Computed properties of Cs2LiInI4 (P2/m)

This crystal was modelled from Cs2RbInI4 (P2/m) by replacing Rb by Li.

The geometry is from r2SCAN (our DFT code, 500 eV cutoff) under symmetry constraints. Single-point runs followed with the hybrid HSE06 (VASP). Values from PBEsol (our DFT code) follow a separate relaxation.

Computing times, on virtual CPUs of a shared AMD EPYC server
Method | k-points | One run
r2SCAN (our DFT code) | 3×5×3 | 46 s on 1 CPU
PBEsol (our DFT code) | 3×5×3 | 26 s on 1 CPU
r2SCAN+rVV10 (our DFT code) | 3×5×3 | 36 s on 1 CPU
mBEEF (VASP) | 3×5×3 | not given
HSE06 (VASP) | 2×3×2 | not given
CAM-B3LYP (our DFT code) | 2×3×2 | 1.8 min on 1 CPU
One run is the wall time to compute the 8-atom cell from scratch, at fixed geometry with those k-points, plus any analysis of its bands, orbitals and charges, which differs between methods.

A machine-learned potential finds that this structure, once disturbed, distorts and gains at least 20 meV per atom. Spin-orbit coupling is left out of the properties listed below, though the crystal holds I. The formation energy's elemental references include the I2 molecule.

The crystal is monoclinic (P2/m). Its primitive cell in fractional coordinates:
a, b, c = 8.701, 5.05, 8.879 Å; α, β, γ = 90°, 108.55°, 90°
Li 0 0.5 0.5
In 0.5 0 0.5
I 0.2214 0 0.7049
I 0.7786 0 0.2951
I 0.236 0.5 0.2984
I 0.764 0.5 0.7016
Cs 0 0 0
Cs 0.5 0.5 0

At 0 K, r2SCAN finds it unstable, with imaginary vibration at the zone centre (down to 113i cm⁻¹).

Band gap (eV): r2SCAN gives 2.87, HSE06 gives 3.26, PBEsol gives 2.34
Formation energy (eV/atom): r2SCAN gives −1.417, PBEsol gives −1.276
Volume per atom (Å³): r2SCAN gives 46.23, PBEsol gives 43.31
Bulk modulus (GPa): PBEsol gives 14

In r2SCAN the gap is indirect; the valence edge is mainly I p and In s; the conduction edge is mainly In p. CAM-B3LYP typically makes a semiconductor's gap 2.5 eV too wide. The hybrid CAM-B3LYP in our DFT code disagrees on the band gap, giving 5.89 eV.